Monoclinic RuRhCoNi from first principles

RuRhCoNi was built from RuRhCo2 (P3m1; itself made from Co by substitution) by making a 1 + 1 superlattice of Co and Ni (11-20) planes.

Method
Structure relaxed by PBEsol in the program VASP. Also run on that structure: SCAN (VASP). Relaxed separately: the machine-learned potential PET-OMat-S.

Computing times, on virtual CPUs of a shared server
Method | k-points | One run
PBEsol (VASP) | 14×8×4 | 2.6 min on 16 CPUs
SCAN (VASP) | 14×8×4 | 12 min on 16 CPUs
PET-OMat-S | n/a | under 1 s on 1 CPU
One run is the wall time to compute the 8-atom cell from scratch, at fixed geometry with those k-points, plus any analysis of its bands, orbitals and charges, which differs between methods.

The density of states is a broadened average over interpolated bands, and can be 20% or more from the value at the Fermi level itself. The spins were started parallel, and another order may lie lower.

Structure
The crystal is monoclinic (Pm). Its primitive cell in fractional coordinates:
a, b, c = 2.619, 4.54, 8.153 Å; α, β, γ = 89.98°, 90°, 90°
Ni 0 0.6657 0.1146
Ni 0 0.3341 0.8822
Co 0.5 0.1612 0.1146
Co 0.5 0.8371 0.8811
Ru 0 0.6664 0.6348
Ru 0.5 0.1687 0.6331
Rh 0 0.334 0.3691
Rh 0.5 0.8329 0.3705

Properties
Formation energy (eV/atom): PBEsol gives 0.105, PET-OMat-S gives 0.097
Spin moment per atom (μB): PBEsol gives 0.58, SCAN gives 0.74
Volume per atom (Å³): PBEsol gives 12.12, PET-OMat-S gives 12.61
Bulk modulus (GPa): PET-OMat-S gives 220
Density of states within 0.4 eV of E_F (states/eV per atom): PBEsol gives 1.28, SCAN gives 1.02

It has no band gap in PBEsol, and the states at the Fermi level are mainly Co d, Ni d, Rh d and Ru d.

Stability
At 0 K, PET-OMat-S finds no imaginary vibration in a supercell of 64 atoms. In PBEsol it is unstable against its elements.